Relaxed structures: TaSiC2

The amount of Sb in TaSiC2 was varied, by putting it in place of one Ta atom in cells of 32 and 16 atoms. In each cell the atoms and the lattice relaxed.

Sb substituting for Ta in TaSiC2 (P63mc), 12.5% Sb, relaxed in PBEsol (VASP):
{"group": "P3m1", "cell": {"a": 6.424, "c": 11.02}, "sites": [["C", "1a", 0, 0, 0.4789], ["C", "1a", 0, 0, 0.9878], ["C", "1b", "1/3", "2/3", 0.7612], ["C", "1c", "2/3", "1/3", 0.2646], ["C", "3d", 0.0001, 0.5, 0.9871], ["C", "3d", 0.0013, 0.5007, 0.4884], ["C", "3d", 0.1669, 0.3339, 0.2635], ["C", "3d", 0.3358, 0.1679, 0.7667], ["Sb", "1a", 0, 0, 0.6784], ["Si", "1b", "1/3", "2/3", 0.9404], ["Si", "1c", "2/3", "1/3", 0.4455], ["Si", "3d", 0.17, 0.34, 0.4352], ["Si", "3d", 0.332, 0.166, 0.9439], ["Ta", "1a", 0, 0, 0.1861], ["Ta", "3d", 0.5009, 0.0018, 0.1844], ["Ta", "3d", 0.5031, 0.0061, 0.6858]]}

Sb substituting for Ta in TaSiC2 (P63mc), 25% Sb, relaxed in PBEsol (VASP):
16
Lattice="3.2302 0 0 -1.6151 2.7974 0 0 0 23.4898" pbc="T T T"
Ta 0 0 1.736
C 0 1.865 2.429
Si 0 1.865 4.456
C 0 0 4.673
Sb 0 0 8.666
C 1.615 0.932 9.747
Si 1.615 0.932 11.625
C 0 0 12.202
Ta 0 0 14.324
C 0 1.865 15.135
Si 0 1.865 17.101
C 0 0 17.574
Ta 0 0 19.756
C 1.615 0.932 20.598
Si 1.615 0.932 22.524
C 0 0 23.038
